YGdCuO4 (Cmcm)

YGdCuO4 was built from LaGdCuO4 (I4mm; itself made from La2CuO4 by substitution) by rearranging the La and Gd atoms into a pattern of space group Cmcm, then replacing La by Y.

The geometry is from PBEsol (420 eV cutoff) under symmetry constraints. Values from the machine-learned potential MACE-MPA-0 follow a separate relaxation.

Computing times, on virtual CPUs of a shared Intel Xeon (Granite Rapids) server
Method | k-points | One run
PBEsol | 6×6×6 | 1.9 min on 8 CPUs
r2SCAN | 6×6×6 | 3.5 min on 4 CPUs
HSE06 | 3×3×3 | 3.1 min on 4 CPUs
MACE-MPA-0 | n/a | under 1 s on 1 CPU
One run is the wall time to compute the 14-atom cell from scratch, at fixed geometry with those k-points, plus any analysis of its bands, orbitals and charges, which differs between methods.

A machine-learned potential finds that this structure, once disturbed, distorts and gains at least 14 meV per atom. PBEsol often misses the gap of magnetic compounds like this one. PBEsol: Without U the 4f levels lie too near the Fermi level. Bulk YGdCuO4 was computed with parallel spins. At its relaxed geometry under PBEsol, the lower of two antiparallel starts ends within 15 meV per magnetic atom, so the true order is left open.

The crystal is orthorhombic (Cmcm). Its primitive cell in extended XYZ format, in Å:
14
Lattice="-3.8378 -3.8378 0 -3.8383 3.8383 0 1.9191 -1.9191 -5.8379" pbc="T T T"
O -3.838 -1.919 -5.797
O 0 -1.919 -5.797
O -1.919 -3.838 -5.797
O -1.919 0 -5.797
O -5.747 -0.01 -2.878
O -1.929 0.01 -2.878
O -3.848 -1.909 -2.878
O -3.828 1.909 -2.878
Cu -1.919 1.919 -5.795
Cu -1.919 -1.919 -5.799
Y -1.919 1.919 -1.733
Y -3.838 0 -4.022
Gd -1.919 -1.919 -1.707
Gd 0 0 -4.049

At 0 K, MACE-MPA-0 finds it unstable, with imaginary vibration at the zone centre (down to 133i cm⁻¹).

Property | PBEsol | MACE-MPA-0
Formation energy (eV/atom) | −2.738 | −2.796
Spin moment per atom (μB) | 1.00 | n/a
Volume per atom (Å³) | 12.29 | 12.88
Bulk modulus (GPa) | n/a | 151

It has no band gap in PBEsol, and the states at the Fermi level are mainly Cu d and O p.